Relaxed structures: PbCd3Se2Te2

Films of PbCd3Se2Te2 with (010) faces were cut to different thicknesses. Each has the bulk's composition, and bare surfaces. Indices refer to the conventional cell of the ordered crystal (Amm2). The in-plane lattice was held at the bulk's, and all atoms relaxed.

PbCd3Se2Te2 (Amm2), relaxed in HSE06 (VASP):
{"group": "Amm2", "cell": {"a": 4.48, "b": 10.114, "c": 11.566}, "sites": [["Cd", "2a", 0, 0, 0.4799], ["Cd", "4e", 0.5, 0.2193, 0.7419], ["Pb", "2a", 0, 0, 0.0753], ["Se", "4d", 0, 0.2085, 0.618], ["Te", "2b", 0.5, 0, 0.3284], ["Te", "2b", 0.5, 0, 0.8965]]}

The (010) surface of PbCd3Se2Te2 (Amm2), 5.0 Å film, relaxed in HSE06 (VASP):
8
Lattice="11.5645 0 0 0 4.4805 0 0 0 17.3803" pbc="T T F"
Se 10.261 0 6.485
Cd 9.02 2.24 7.01
Cd 0.244 0 8.69
Pb 4.387 0 8.69
Te 2.142 2.24 8.69
Te 6.705 2.24 8.69
Cd 9.02 2.24 10.37
Se 10.261 0 10.895

The (010) surface of PbCd3Se2Te2 (Amm2), 5.0 Å film, relaxed in PBEsol (VASP):
8
Lattice="11.3136 0 0 0 4.441 0 0 0 17.3803" pbc="T T F"
Se 10.065 0 6.457
Cd 8.849 2.221 7.053
Cd 0.204 0 8.69
Pb 4.271 0 8.69
Te 2.06 2.221 8.69
Te 6.548 2.221 8.69
Cd 8.849 2.221 10.328
Se 10.065 0 10.923

The (010) surface of PbCd3Se2Te2 (Amm2), 5.0 Å film, relaxed in r2SCAN (VASP):
8
Lattice="11.5169 0 0 0 4.4824 0 0 0 17.3803" pbc="T T F"
Se 10.226 0 6.471
Cd 9.002 2.241 7.036
Cd 0.228 0 8.69
Pb 4.359 0 8.69
Te 2.108 2.241 8.69
Te 6.675 2.241 8.69
Cd 9.002 2.241 10.344
Se 10.226 0 10.909

The (010) surface of PbCd3Se2Te2 (Amm2), 10.1 Å film, relaxed in HSE06 (VASP):
16
Lattice="11.5645 0 0 0 4.4805 0 0 0 22.4074" pbc="T T F"
Se 10.276 0 6.56
Cd 9.111 2.24 7.167
Cd 0.276 0 8.713
Te 2.009 2.24 8.672
Pb 4.762 0 8.76
Te 6.859 2.24 8.836
Se 10.141 0 10.864
Cd 8.607 2.24 11.055
Cd 2.825 2.24 11.352
Se 4.358 0 11.543
Pb 10.545 0 13.647
Te 1.076 2.24 13.572
Cd 6.058 0 13.694
Te 7.791 2.24 13.736
Cd 3.328 2.24 15.24
Se 4.494 0 15.847

The (010) surface of PbCd3Se2Te2 (Amm2), 10.1 Å film, relaxed in PBEsol (VASP):
16
Lattice="11.3136 0 0 0 4.441 0 0 0 22.4074" pbc="T T F"
Se 10.087 0 6.568
Cd 8.937 2.221 7.231
Cd 0.263 0 8.747
Te 1.987 2.221 8.666
Pb 4.609 0 8.751
Te 6.695 2.221 8.862
Se 9.921 0 10.867
Cd 8.413 2.221 11.062
Cd 2.756 2.221 11.346
Se 4.264 0 11.54
Te 1.039 2.221 13.546
Cd 5.92 0 13.66
Pb 10.266 0 13.656
Te 7.644 2.221 13.742
Cd 3.28 2.221 15.176
Se 4.43 0 15.839

The (010) surface of PbCd3Se2Te2 (Amm2), 10.1 Å film, relaxed in r2SCAN (VASP):
16
Lattice="11.5169 0 0 0 4.4824 0 0 0 22.4074" pbc="T T F"
Se 10.248 0 6.553
Cd 9.101 2.241 7.194
Cd 0.262 0 8.73
Pb 4.735 0 8.744
Te 1.99 2.241 8.656
Te 6.835 2.241 8.839
Se 10.093 0 10.871
Cd 8.562 2.241 11.069
Cd 2.804 2.241 11.338
Se 4.335 0 11.537
Te 1.076 2.241 13.568
Cd 6.02 0 13.678
Pb 10.494 0 13.663
Te 7.749 2.241 13.752
Cd 3.343 2.241 15.214
Se 4.489 0 15.855

The (010) surface of PbCd3Se2Te2 (Amm2), 15.1 Å film, relaxed in HSE06 (VASP):
24
Lattice="11.5645 0 0 0 4.4805 0 0 0 27.4345" pbc="T T F"
Se 10.229 0 6.444
Cd 9.093 2.24 7.142
Cd 0.287 0 8.549
Te 2.037 2.24 8.697
Pb 4.808 0 8.816
Te 6.905 2.24 8.926
Se 10.272 0 10.753
Cd 8.853 2.24 10.999
Cd 2.761 2.24 11.412
Se 4.304 0 11.597
Cd 5.955 0 13.717
Pb 10.66 0 13.717
Te 1.141 2.24 13.717
Te 7.699 2.24 13.717
Se 4.304 0 15.837
Cd 2.761 2.24 16.022
Cd 8.853 2.24 16.436
Se 10.272 0 16.681
Te 6.905 2.24 18.509
Pb 4.808 0 18.618
Te 2.037 2.24 18.738
Cd 0.287 0 18.885
Cd 9.093 2.24 20.293
Se 10.229 0 20.991

The (010) surface of PbCd3Se2Te2 (Amm2), 15.1 Å film, relaxed in PBEsol (VASP):
24
Lattice="11.3136 0 0 0 4.441 0 0 0 27.4345" pbc="T T F"
Se 10.008 0 6.453
Cd 8.906 2.221 7.237
Cd 0.286 0 8.545
Te 2.022 2.221 8.706
Pb 4.665 0 8.849
Te 6.755 2.221 9.009
Se 10.123 0 10.776
Cd 8.705 2.221 11.03
Cd 2.66 2.221 11.428
Se 4.181 0 11.627
Cd 5.825 0 13.717
Pb 10.347 0 13.717
Te 1.072 2.221 13.717
Te 7.558 2.221 13.717
Se 4.181 0 15.807
Cd 2.66 2.221 16.006
Cd 8.705 2.221 16.404
Se 10.123 0 16.658
Te 6.755 2.221 18.426
Pb 4.665 0 18.586
Te 2.022 2.221 18.729
Cd 0.286 0 18.889
Cd 8.906 2.221 20.197
Se 10.008 0 20.981

The (010) surface of PbCd3Se2Te2 (Amm2), 15.1 Å film, relaxed in r2SCAN (VASP):
24
Lattice="11.5169 0 0 0 4.4824 0 0 0 27.4345" pbc="T T F"
Se 10.188 0 6.424
Cd 9.078 2.241 7.171
Cd 0.28 0 8.535
Te 2.024 2.241 8.676
Pb 4.782 0 8.805
Te 6.884 2.241 8.94
Se 10.248 0 10.75
Cd 8.828 2.241 11.009
Cd 2.734 2.241 11.397
Se 4.275 0 11.594
Cd 5.916 0 13.717
Pb 10.603 0 13.717
Te 1.138 2.241 13.717
Te 7.66 2.241 13.717
Se 4.275 0 15.84
Cd 2.734 2.241 16.038
Cd 8.828 2.241 16.425
Se 10.248 0 16.685
Te 6.884 2.241 18.494
Pb 4.782 0 18.629
Te 2.024 2.241 18.759
Cd 0.28 0 18.9
Cd 9.078 2.241 20.264
Se 10.188 0 21.011
